Computed properties of ZnFe2HfO6 (R3)

The starting structure is that of BiFeO3 (R3c), with Bi replaced by equal parts of Zn and Hf in one ordered arrangement.

Structure relaxed by PBE in a DFT program. Also run on that structure: the hybrid PBE0. Relaxed separately: the machine-learned potential PET-OMat-S.

Computing times, on virtual CPUs of a shared Intel Xeon (Granite Rapids) server
Method | k-points | One run
PBE | 6×6×6 | 2 min on 2 CPUs
PBE0 | 3×3×3 | 5.2 min on 1 CPU
PET-OMat-S | n/a | under 1 s on 1 CPU
One run is the wall time to compute the 10-atom cell from scratch, at fixed geometry with those k-points, plus any analysis of its bands, orbitals and charges, which differs between methods.

In PBE, the valence edge lies off the points of symmetry and was only roughly located, which at times puts the hole mass 10% or more off. Bulk ZnFe2HfO6 was computed with one antiparallel order, which can lower its symmetry. At its relaxed geometry under PBE, the parallel order ends about 365 meV per magnetic atom higher, and no other order was tried.

Trigonal, R3 (No. 146, hexagonal axes), with a = 5.208 Å, c = 14.065 Å
O 9b (0.3107, 0.2895, 0.1154), 9b (0.0342, 0.3504, 0.2838)
Fe 3a (0, 0, 0.2212), 3a (0, 0, 0.7213)
Zn 3a (0, 0, 0.5041)
Hf 3a (0, 0, 0.0097)

Hf has 6 O at 2.05 to 2.16 Å; Zn has 6 O at 2.06 to 2.26 Å; Fe has 6 O at 1.95 to 2.17 Å.

Property | PBE | PBE0 | PET-OMat-S
Band gap (eV) | 0.82 | 4.40 | n/a
Formation energy (eV/atom) | −1.865 | n/a | n/a
Volume per atom (Å³) | 11.01 | n/a | 11.18
Bulk modulus (GPa) | 162 | n/a | 170
Harmonic-mean hole mass (m_e) | 2.05 | n/a | n/a
Shear modulus (GPa) | 52 | n/a | 67
Debye temperature from elasticity (K) | 417 | n/a | 472
Highest TO phonon at Γ (cm⁻¹) | 627 | n/a | 655

In PBE the gap is direct; the valence edge is mainly O p and Fe d; the conduction edge is mainly Fe d.

At 0 K, PBE finds no imaginary vibration at the zone centre.